Trigonal Ga4Al3P2As5 from first principles

The starting structure is that of GaAs (F-43m), with 2/7 of the As replaced by P and 3/7 of the Ga replaced by Al in one ordered arrangement.

How was it computed?
r2SCAN: meta-GGA DFT (VASP), gave the structure
HSE06: hybrid DFT (VASP), at the r2SCAN geometry
PBEsol: plane-wave DFT (VASP), relaxed for itself
PET-OMAD-S: machine-learned potential, relaxed for itself

Computing times, on virtual CPUs of a shared Intel Xeon server
Method | k-points | One run
r2SCAN (VASP) | 8×8×8 | 4.4 min on 16 CPUs
PBEsol (VASP) | 8×8×8 | 2.1 min on 12 CPUs
mTASK (VASP) | 8×8×8 | 23 min on 8 CPUs
HSE06 (VASP) | 4×4×4 | 28 min on 16 CPUs
PET-OMAD-S | n/a | under 1 s on 1 CPU
One run is the wall time to compute the 14-atom cell from scratch, at fixed geometry with those k-points, plus any analysis of its bands, orbitals and charges, which differs between methods. Semilocal runs correct the energies, forces and stresses of HSE06 (VASP) for a coarse k-mesh, and a single run's time leaves them out.

The formation energy's elemental references include orthorhombic P. The HSE06 k-mesh is coarse, which can put its gap about 0.1 eV off.

What does the calculation predict?
Property | r2SCAN | HSE06 | PBEsol | PET-OMAD-S
Band gap (eV) | 1.34 | 1.80 | 0.85 | n/a
Formation energy (eV/atom) | −0.551 | n/a | −0.392 | −0.389
Volume per atom (Å³) | 22.10 | n/a | 22.06 | 22.05
Bulk modulus (GPa) | n/a | n/a | n/a | 69
Harmonic-mean electron mass (m_e) | 0.125 | n/a | 0.088 | n/a
Harmonic-mean hole mass (m_e) | 0.23 | n/a | 0.18 | n/a

In r2SCAN the gap is direct; the valence edge is mainly As p.

What is known of its stability?
At 0 K, PET-OMAD-S finds no imaginary vibration in a supercell of 56 atoms.

Where are the atoms?
The crystal is trigonal (R3m). Its primitive cell in extended XYZ format, in Å:
14
Lattice="1.9846 3.4375 0 -1.9846 3.4375 0 0 -2.2917 22.6756" pbc="T T T"
Al 0 0 0
Al 0 2.292 16.273
Al 0 4.583 3.118
P 0 4.583 20.307
P 0 4.583 0.743
Ga 0 0 19.558
Ga 0 4.583 12.977
Ga 0 0 9.695
Ga 0 2.292 6.408
As 0 0 17.101
As 0 2.292 13.818
As 0 4.583 10.528
As 0 0 7.244
As 0 2.292 3.953